Relaxed structures: BeO

The crystal structure of BeO was changed from wurtzite to P42/mnm, rocksalt or zinc blende. The composition was held, and the atoms and the lattice relaxed within each structure's symmetry.

BeO (P63mc), relaxed in PBE+D3(BJ) (VASP):
{"group": "P6_3mc", "cell": {"a": 2.692, "c": 4.372}, "sites": [["Be", "2b", "1/3", "2/3", 0.9999], ["O", "2b", "1/3", "2/3", 0.3776]]}

BeO (P63mc), relaxed in TPSS (VASP):
{"group": "P6_3mc", "cell": {"a": 2.707, "c": 4.396}, "sites": [["Be", "2b", "1/3", "2/3", 0.9999], ["O", "2b", "1/3", "2/3", 0.3776]]}

BeO (P42/mnm), relaxed in PBEsol (Quantum ESPRESSO):
{"group": "P4_2/mnm", "cell": {"a": 4.601, "c": 2.684}, "sites": [["Be", "4g", 0.1734, 0.1734, 0.5], ["O", "4f", 0.1887, 0.8113, 0.5]]}

BeO (P42/mnm), relaxed in PBE+D3(BJ) (VASP):
{"group": "P4_2/mnm", "cell": {"a": 4.606, "c": 2.688}, "sites": [["Be", "4g", 0.1734, 0.1734, 0.5], ["O", "4f", 0.189, 0.811, 0.5]]}

BeO (Fm-3m), unstable to distortion according to a learned potential, relaxed in PBEsol (Quantum ESPRESSO):
{"group": "Fm-3m", "cell": {"a": 3.613}, "sites": [["Be", "4a", 0, 0, 0], ["O", "4b", 0, 0, 0.5]]}

BeO (Fm-3m), unstable to distortion according to a learned potential, relaxed in PBE+D3(BJ) (VASP):
{"group": "Fm-3m", "cell": {"a": 3.615}, "sites": [["Be", "4a", 0, 0, 0], ["O", "4b", 0, 0, 0.5]]}

BeO (F-43m), relaxed in PBEsol (Quantum ESPRESSO):
{"group": "F-43m", "cell": {"a": 3.793}, "sites": [["Be", "4a", 0, 0, 0], ["O", "4d", 0.25, 0.25, 0.75]]}

BeO (F-43m), relaxed in PBE+D3(BJ) (VASP):
{"group": "F-43m", "cell": {"a": 3.798}, "sites": [["Be", "4a", 0, 0, 0], ["O", "4d", 0.25, 0.25, 0.75]]}

BeO (F-43m), relaxed in TPSS (VASP):
{"group": "F-43m", "cell": {"a": 3.819}, "sites": [["Be", "4a", 0, 0, 0], ["O", "4d", 0.25, 0.25, 0.75]]}
